CoNi3Si2 (P-6m2)

The starting structure is that of Ni2Si (P6_3/mmc), with 1/4 of the Ni replaced by Co in one ordered arrangement.

Structure relaxed by r2SCAN in the program VASP. Also run on that structure: the hybrid HSE06 (VASP) and RPA@r2SCAN (VASP). Relaxed separately: PBEsol (VASP).

Computing times, on virtual CPUs of a shared Intel Xeon server
Method | k-points | One run
r2SCAN (VASP) | 11×11×7 | not given
r2SCAN (GPAW) | 11×11×7 | 2.4 min on 8 CPUs
PBEsol (VASP) | 11×11×7 | not given
TM (VASP) | 11×11×7 | not given
rSCAN (VASP) | 11×11×7 | not given
HSE06 (VASP) | 10×10×6 | not given
HSE12s (VASP) | 10×10×6 | not given
RPA@r2SCAN (VASP) | n/a | not given
One run is the wall time to compute the 6-atom cell from scratch, at fixed geometry with those k-points, plus any analysis of its bands, orbitals and charges, which differs between methods. HSE06 (VASP) takes its exact exchange from every second k-point along each axis. The RPA's time for a cell covers about twenty starts of its program, on the primitive cell and several k-meshes, which count as one run.

A machine-learned potential finds that this structure, once disturbed, distorts and gains at least 59 meV per atom. The properties listed below are for a state with no moment on Co or Ni. The RPA's numerical error is about 5 meV per atom in a crystal with a clear gap and 15 in one without, or at times three times that, so it doesn't resolve smaller differences. Its formation energies count from magnetic elements whose own energies can be 0.1 to 0.2 eV per atom off. HSE06 tends to make a metal's bands too wide and its moments too large, so a GGA is often nearer to measurement. The density of states is a broadened average over interpolated bands, and can be 20% or more from the value at the Fermi level itself.

The crystal is hexagonal (P-6m2). Its primitive cell in POSCAR format:
CoNi3Si2
1.0
3.8681 0 0
-1.934 3.3499 0
0 0 4.9044
Si Co Ni
2 1 3
Direct
0.6667 0.3333 0
0.3333 0.6667 0.5
0.6667 0.3333 0.5
0.3333 0.6667 0
0 0 0.2488
0 0 0.7512

Method | Formation energy (eV/atom) | Volume per atom (Å³) | Density of states at E_F (states/eV per atom)
r2SCAN | −0.420 | 10.59 | 0.62
HSE06 | n/a | n/a | 0.37
PBEsol | −0.558 | 10.56 | 0.63
RPA@r2SCAN | −0.338 | n/a | n/a

It has no band gap in r2SCAN, and the states at the Fermi level are mainly Ni d and Co d. It has none in HSE06 or HSE12s either.

At 0 K, the machine-learned potential PET-OMat-S finds it unstable, with imaginary vibration in a supercell of 48 atoms (down to 88i cm⁻¹).